Relaxed structures: InSbCl6

In InSbCl6, every Sb atom was replaced by P or Bi. Each began in the structure of InSbCl6, and the atoms and the lattice relaxed within its symmetry.

InSbCl6 (P312), relaxed in LDA (ABINIT):
{"group": "P312", "cell": {"a": 6.485, "c": 5.817}, "sites": [["Cl", "6l", 0.3498, 0.0201, 0.7499], ["In", "1e", "2/3", "1/3", 0], ["Sb", "1a", 0, 0, 0]]}

InSbCl6 (P312), relaxed in BEEF-vdW (VASP):
{"group": "P312", "cell": {"a": 6.744, "c": 6.266}, "sites": [["Cl", "6l", 0.3479, 0.0265, 0.2638], ["In", "1f", "2/3", "1/3", 0.5], ["Sb", "1b", 0, 0, 0.5]]}

InSbCl6 (P312), relaxed in HSE06+D3 (VASP):
{"group": "P312", "cell": {"a": 6.641, "c": 6.198}, "sites": [["Cl", "6l", 0.0149, 0.3618, 0.265], ["In", "1d", "1/3", "2/3", 0.5], ["Sb", "1f", "2/3", "1/3", 0.5]]}

InSbCl6 (P312), relaxed in vdW-DF-cx (SIESTA):
{"group": "P312", "cell": {"a": 6.622, "c": 6.01}, "sites": [["Cl", "6l", 0.0163, 0.3522, 0.7527], ["In", "1c", "1/3", "2/3", 0], ["Sb", "1e", "2/3", "1/3", 0]]}

InPCl6 (P312), unstable to distortion according to a learned potential, relaxed in rVV10 (our DFT code):
{"group": "P312", "cell": {"a": 6.314, "c": 5.901}, "sites": [["Cl", "6l", 0.3529, 0.0124, 0.2562], ["In", "1d", "1/3", "2/3", 0.5], ["P", "1f", "2/3", "1/3", 0.5]]}

InPCl6 (P312), unstable to distortion according to a learned potential, relaxed in BEEF-vdW (VASP):
{"group": "P312", "cell": {"a": 6.396, "c": 6.232}, "sites": [["Cl", "6l", 0.3203, 0.0152, 0.2703], ["In", "1f", "2/3", "1/3", 0.5], ["P", "1b", 0, 0, 0.5]]}

InPCl6 (P312), unstable to distortion according to a learned potential, relaxed in HSE06+D3 (VASP):
{"group": "P312", "cell": {"a": 6.284, "c": 6.154}, "sites": [["Cl", "6l", 0.0296, 0.3471, 0.7714], ["In", "1a", 0, 0, 0], ["P", "1c", "1/3", "2/3", 0]]}

InPCl6 (P312), unstable to distortion according to a learned potential, relaxed in vdW-DF-cx (SIESTA):
{"group": "P312", "cell": {"a": 6.258, "c": 5.957}, "sites": [["Cl", "6l", 0.3202, 0.0061, 0.2584], ["In", "1f", "2/3", "1/3", 0.5], ["P", "1b", 0, 0, 0.5]]}

InBiCl6 (P312), relaxed in rVV10 (our DFT code):
{"group": "P312", "cell": {"a": 6.737, "c": 5.939}, "sites": [["Bi", "1c", "1/3", "2/3", 0], ["Cl", "6l", 0.3122, 0.0002, 0.7489], ["In", "1a", 0, 0, 0]]}

InBiCl6 (P312), relaxed in LDA (ABINIT):
{"group": "P312", "cell": {"a": 6.58, "c": 5.837}, "sites": [["Bi", "1b", 0, 0, 0.5], ["Cl", "6l", 0.3561, 0.0241, 0.2495], ["In", "1f", "2/3", "1/3", 0.5]]}

InBiCl6 (P312), relaxed in BEEF-vdW (VASP):
{"group": "P312", "cell": {"a": 6.84, "c": 6.282}, "sites": [["Bi", "1f", "2/3", "1/3", 0.5], ["Cl", "6l", 0.021, 0.3631, 0.263], ["In", "1d", "1/3", "2/3", 0.5]]}

InBiCl6 (P312), relaxed in vdW-DF-cx (SIESTA):
{"group": "P312", "cell": {"a": 6.71, "c": 6.033}, "sites": [["Bi", "1e", "2/3", "1/3", 0], ["Cl", "6l", 0.0223, 0.3554, 0.7525], ["In", "1c", "1/3", "2/3", 0]]}
